Relaxed structures: LaRu3Si2

Biaxial strain was applied to LaRu3Si2 in the (0001) plane. Positive strain is tensile. The atoms and the rest of the lattice relaxed, so that the only stress is the imposed one.

LaRu3Si2 (P6/mmm), relaxed in LDA (GPAW):
{"group": "P6/mmm", "cell": {"a": 5.584, "c": 3.562}, "sites": [["La", "1a", 0, 0, 0], ["Ru", "3g", 0, 0.5, 0.5], ["Si", "2c", "1/3", "2/3", 0]]}

LaRu3Si2 (P6/mmm), relaxed in PBE (CP2K):
{"group": "P6/mmm", "cell": {"a": 5.706, "c": 3.614}, "sites": [["La", "1a", 0, 0, 0], ["Ru", "3g", 0, 0.5, 0.5], ["Si", "2c", "1/3", "2/3", 0]]}

LaRu3Si2 (P6/mmm), -0.8% biaxial strain in the (0001) plane, relaxed in PBEsol (Quantum ESPRESSO):
{"group": "P6/mmm", "cell": {"a": 5.58, "c": 3.603}, "sites": [["La", "1a", 0, 0, 0], ["Ru", "3g", 0, 0.5, 0.5], ["Si", "2c", "1/3", "2/3", 0]]}

LaRu3Si2 (P6/mmm), -0.8% biaxial strain in the (0001) plane, relaxed in PBE (CP2K):
{"group": "P6/mmm", "cell": {"a": 5.66, "c": 3.645}, "sites": [["La", "1a", 0, 0, 0], ["Ru", "3g", 0, 0.5, 0.5], ["Si", "2c", "1/3", "2/3", 0]]}

LaRu3Si2 (P6/mmm), -1.6% biaxial strain in the (0001) plane, relaxed in PBEsol (Quantum ESPRESSO):
{"group": "P6/mmm", "cell": {"a": 5.535, "c": 3.636}, "sites": [["La", "1a", 0, 0, 0], ["Ru", "3g", 0, 0.5, 0.5], ["Si", "2c", "1/3", "2/3", 0]]}

LaRu3Si2 (P6/mmm), -1.6% biaxial strain in the (0001) plane, relaxed in PBE (CP2K):
{"group": "P6/mmm", "cell": {"a": 5.614, "c": 3.678}, "sites": [["La", "1a", 0, 0, 0], ["Ru", "3g", 0, 0.5, 0.5], ["Si", "2c", "1/3", "2/3", 0]]}

LaRu3Si2 (P6/mmm), -2.4% biaxial strain in the (0001) plane, relaxed in PBEsol (Quantum ESPRESSO):
{"group": "P6/mmm", "cell": {"a": 5.49, "c": 3.672}, "sites": [["La", "1a", 0, 0, 0], ["Ru", "3g", 0, 0.5, 0.5], ["Si", "2c", "1/3", "2/3", 0]]}

LaRu3Si2 (P6/mmm), -2.4% biaxial strain in the (0001) plane, relaxed in LDA (GPAW):
{"group": "P6/mmm", "cell": {"a": 5.45, "c": 3.664}, "sites": [["La", "1a", 0, 0, 0], ["Ru", "3g", 0, 0.5, 0.5], ["Si", "2c", "1/3", "2/3", 0]]}

LaRu3Si2 (P6/mmm), -2.4% biaxial strain in the (0001) plane, relaxed in PBE (CP2K):
{"group": "P6/mmm", "cell": {"a": 5.568, "c": 3.714}, "sites": [["La", "1a", 0, 0, 0], ["Ru", "3g", 0, 0.5, 0.5], ["Si", "2c", "1/3", "2/3", 0]]}

LaRu3Si2 (P6/mmm), -2.4% biaxial strain in the (0001) plane, other dimensions held, relaxed in PBEsol (Quantum ESPRESSO):
{"group": "P6/mmm", "cell": {"a": 5.49, "c": 3.573}, "sites": [["La", "1a", 0, 0, 0], ["Ru", "3g", 0, 0.5, 0.5], ["Si", "2c", "1/3", "2/3", 0]]}

LaRu3Si2 (P6/mmm), -2.4% biaxial strain in the (0001) plane, other dimensions held, relaxed in PBE (CP2K):
{"group": "P6/mmm", "cell": {"a": 5.568, "c": 3.614}, "sites": [["La", "1a", 0, 0, 0], ["Ru", "3g", 0, 0.5, 0.5], ["Si", "2c", "1/3", "2/3", 0]]}
